Relaxed structures: LiPd2Sn

In LiPd2Sn, every Pd atom was replaced by Ag or In. Each began in the structure of LiPd2Sn, and the atoms and the lattice relaxed within its symmetry.

LiPd2Sn (Fm-3m), relaxed in rev-vdW-DF2 (VASP):
{"group": "Fm-3m", "cell": {"a": 6.304}, "sites": [["Li", "4b", 0, 0, 0.5], ["Pd", "8c", 0.25, 0.25, 0.25], ["Sn", "4a", 0, 0, 0]]}

LiPd2Sn (Fm-3m), relaxed in BLYP (SIESTA):
{"group": "Fm-3m", "cell": {"a": 6.507}, "sites": [["Li", "4b", 0, 0, 0.5], ["Pd", "8c", 0.25, 0.25, 0.25], ["Sn", "4a", 0, 0, 0]]}

LiAg2Sn (Fm-3m), relaxed in BLYP (SIESTA):
{"group": "Fm-3m", "cell": {"a": 6.876}, "sites": [["Ag", "8c", 0.25, 0.25, 0.25], ["Li", "4b", 0, 0, 0.5], ["Sn", "4a", 0, 0, 0]]}

LiIn2Sn (Fm-3m), unstable to distortion according to a learned potential, relaxed in rev-vdW-DF2 (VASP):
{"group": "Fm-3m", "cell": {"a": 7.38}, "sites": [["In", "8c", 0.25, 0.25, 0.25], ["Li", "4b", 0, 0, 0.5], ["Sn", "4a", 0, 0, 0]]}

LiIn2Sn (Fm-3m), unstable to distortion according to a learned potential, relaxed in r2SCAN (our DFT code):
{"group": "Fm-3m", "cell": {"a": 7.353}, "sites": [["In", "8c", 0.25, 0.25, 0.25], ["Li", "4b", 0, 0, 0.5], ["Sn", "4a", 0, 0, 0]]}

LiIn2Sn (Fm-3m), unstable to distortion according to a learned potential, relaxed in BLYP (SIESTA):
{"group": "Fm-3m", "cell": {"a": 7.703}, "sites": [["In", "8c", 0.25, 0.25, 0.25], ["Li", "4b", 0, 0, 0.5], ["Sn", "4a", 0, 0, 0]]}

LiAg2Sn (Fm-3m), held on the lattice of LiPd2Sn, relaxed in BLYP (SIESTA):
{"group": "Fm-3m", "cell": {"a": 6.507}, "sites": [["Ag", "8c", 0.25, 0.25, 0.25], ["Li", "4b", 0, 0, 0.5], ["Sn", "4a", 0, 0, 0]]}
